Relaxed structures: InGaAlN3

In InGaAlN3, every N atom was replaced by P or Sb. Each began in the structure of InGaAlN3, and the atoms and the lattice relaxed within its symmetry.

InGaAlN3 (Cmc21), relaxed in r2SCAN (our DFT code):
{"group": "Cmc2_1", "cell": {"a": 3.257, "b": 17.091, "c": 5.307}, "sites": [["Al", "4a", 0, 0.1172, 0.5035], ["Ga", "4a", 0, 0.2265, 0.9982], ["In", "4a", 0, 0.4422, 0.5013], ["N", "4a", 0, 0.1223, 0.856], ["N", "4a", 0, 0.2203, 0.3727], ["N", "4a", 0, 0.4341, 0.9083]]}

InGaAlN3 (Cmc21), relaxed in LDA (CP2K):
{"group": "Cmc2_1", "cell": {"a": 3.235, "b": 16.952, "c": 5.284}, "sites": [["Al", "4a", 0, 0.117, 0.9966], ["Ga", "4a", 0, 0.2266, 0.501], ["In", "4a", 0, 0.4424, 0.9976], ["N", "4a", 0, 0.1222, 0.645], ["N", "4a", 0, 0.2201, 0.1274], ["N", "4a", 0, 0.434, 0.5922]]}

InGaAlP3 (Cmc21), relaxed in PBEsol (our DFT code):
{"group": "Cmc2_1", "cell": {"a": 3.94, "b": 20.551, "c": 6.481}, "sites": [["Al", "4a", 0, 0.1154, 0.9984], ["Ga", "4a", 0, 0.2252, 0.4986], ["In", "4a", 0, 0.4425, 0.9951], ["P", "4a", 0, 0.119, 0.6339], ["P", "4a", 0, 0.2231, 0.1287], ["P", "4a", 0, 0.439, 0.6053]]}

InGaAlP3 (Cmc21), relaxed in LDA (CP2K):
{"group": "Cmc2_1", "cell": {"a": 3.911, "b": 20.4, "c": 6.442}, "sites": [["Al", "4a", 0, 0.1154, 0.5016], ["Ga", "4a", 0, 0.2253, 0.0018], ["In", "4a", 0, 0.4425, 0.505], ["P", "4a", 0, 0.119, 0.8654], ["P", "4a", 0, 0.223, 0.3716], ["P", "4a", 0, 0.4388, 0.8946]]}

InGaAlSb3 (Cmc21), relaxed in PBEsol (our DFT code):
{"group": "Cmc2_1", "cell": {"a": 4.416, "b": 22.949, "c": 7.259}, "sites": [["Al", "4a", 0, 0.1147, 0.5018], ["Ga", "4a", 0, 0.2248, 0.0012], ["In", "4a", 0, 0.4427, 0.5053], ["Sb", "4a", 0, 0.1175, 0.8689], ["Sb", "4a", 0, 0.2234, 0.3713], ["Sb", "4a", 0, 0.4401, 0.8914]]}

InGaAlSb3 (Cmc21), relaxed in LDA (CP2K):
{"group": "Cmc2_1", "cell": {"a": 4.375, "b": 22.743, "c": 7.201}, "sites": [["Al", "4a", 0, 0.1148, 0.9982], ["Ga", "4a", 0, 0.2247, 0.4984], ["In", "4a", 0, 0.4429, 0.9948], ["Sb", "4a", 0, 0.1174, 0.6315], ["Sb", "4a", 0, 0.2234, 0.1283], ["Sb", "4a", 0, 0.4399, 0.6089]]}
